Relaxed structures: Ta7Ru

In Ta7Ru, every Ru atom was replaced by Fe, Co or Ni. Each began in the structure of Ta7Ru, and the atoms and the lattice relaxed within its symmetry.

Ta7Ru (I4/mmm), relaxed in vdW-DF2 (VASP):
{"group": "I4/mmm", "cell": {"a": 4.719, "c": 13.387}, "sites": [["Ru", "2b", 0, 0, 0.5], ["Ta", "2a", 0, 0, 0], ["Ta", "4e", 0, 0, 0.246], ["Ta", "8g", 0, 0.5, 0.1225]]}

Ta7Fe (I4/mmm), relaxed in PBEsol (our DFT code):
{"group": "I4/mmm", "cell": {"a": 4.541, "c": 12.917}, "sites": [["Fe", "2b", 0, 0, 0.5], ["Ta", "2a", 0, 0, 0], ["Ta", "4e", 0, 0, 0.248], ["Ta", "8g", 0, 0.5, 0.1205]]}

Ta7Fe (I4/mmm), relaxed in vdW-DF2 (VASP):
{"group": "I4/mmm", "cell": {"a": 4.681, "c": 13.341}, "sites": [["Fe", "2b", 0, 0, 0.5], ["Ta", "2a", 0, 0, 0], ["Ta", "4e", 0, 0, 0.2472], ["Ta", "8g", 0, 0.5, 0.1205]]}

Ta7Co (I4/mmm), spin-polarized, relaxed in PBEsol (our DFT code):
{"group": "I4/mmm", "cell": {"a": 4.537, "c": 12.973}, "sites": [["Co", "2b", 0, 0, 0.5], ["Ta", "2a", 0, 0, 0], ["Ta", "4e", 0, 0, 0.2473], ["Ta", "8g", 0, 0.5, 0.1212]]}

Ta7Co (I4/mmm), spin-polarized, relaxed in vdW-DF2 (VASP):
{"group": "I4/mmm", "cell": {"a": 4.676, "c": 13.415}, "sites": [["Co", "2b", 0, 0, 0.5], ["Ta", "2a", 0, 0, 0], ["Ta", "4e", 0, 0, 0.2468], ["Ta", "8g", 0, 0.5, 0.1213]]}

Ta7Ni (I4/mmm), relaxed in PBEsol (our DFT code):
{"group": "I4/mmm", "cell": {"a": 4.535, "c": 13.056}, "sites": [["Ni", "2b", 0, 0, 0.5], ["Ta", "2a", 0, 0, 0], ["Ta", "4e", 0, 0, 0.2468], ["Ta", "8g", 0, 0.5, 0.1217]]}

Ta7Ni (I4/mmm), relaxed in vdW-DF2 (VASP):
{"group": "I4/mmm", "cell": {"a": 4.67, "c": 13.521}, "sites": [["Ni", "2b", 0, 0, 0.5], ["Ta", "2a", 0, 0, 0], ["Ta", "4e", 0, 0, 0.2466], ["Ta", "8g", 0, 0.5, 0.1219]]}
